Relaxed structures: TiO2

A uniaxial stress strained TiO2 along [010]. Positive strain is tensile. The atoms and the rest of the lattice relaxed, so that the only stress is the imposed one.

TiO2 (Pbca), -3% uniaxial strain along [010], relaxed in PBE (VASP):
{"group": "Pbca", "cell": {"a": 5.24, "b": 8.986, "c": 5.558}, "sites": [["O", "8c", 0.0351, 0.7288, 0.8956], ["O", "8c", 0.1829, 0.5086, 0.647], ["Ti", "8c", 0.1407, 0.1291, 0.899]]}

TiO2 (Pbca), +1.5% uniaxial strain along [010], relaxed in PBE (VASP):
{"group": "Pbca", "cell": {"a": 5.147, "b": 9.403, "c": 5.481}, "sites": [["O", "8c", 0.0362, 0.7301, 0.89], ["O", "8c", 0.183, 0.511, 0.6492], ["Ti", "8c", 0.1368, 0.1289, 0.9109]]}

TiO2 (Pbca), +3% uniaxial strain along [010], relaxed in PBE (VASP):
{"group": "Pbca", "cell": {"a": 5.117, "b": 9.542, "c": 5.454}, "sites": [["O", "8c", 0.0369, 0.7304, 0.8881], ["O", "8c", 0.1831, 0.5118, 0.6499], ["Ti", "8c", 0.1355, 0.1288, 0.9143]]}

TiO2 (Pbca), +3% uniaxial strain along [010], other dimensions held, relaxed in PBE (VASP):
{"group": "Pbca", "cell": {"a": 5.178, "b": 9.542, "c": 5.506}, "sites": [["O", "8c", 0.0378, 0.73, 0.8904], ["O", "8c", 0.1809, 0.5117, 0.6488], ["Ti", "8c", 0.1338, 0.129, 0.9148]]}
